Relaxed structures: Ti3Ni4

In Ti3Ni4, every Ti atom was replaced by Hf or Ta. Each began in the structure of Ti3Ni4, and the atoms and the lattice relaxed within its symmetry.

Hf3Ni4 (R-3), held on the lattice of Ti3Ni4, relaxed in PBE:
{"group": "R-3", "cell": {"a": 11.258, "c": 5.05}, "sites": [["Hf", "18f", 0.0431, 0.2167, 0.7229], ["Ni", "3a", 0, 0, 0], ["Ni", "3b", 0, 0, 0.5], ["Ni", "18f", 0.0538, 0.2672, 0.2093]]}
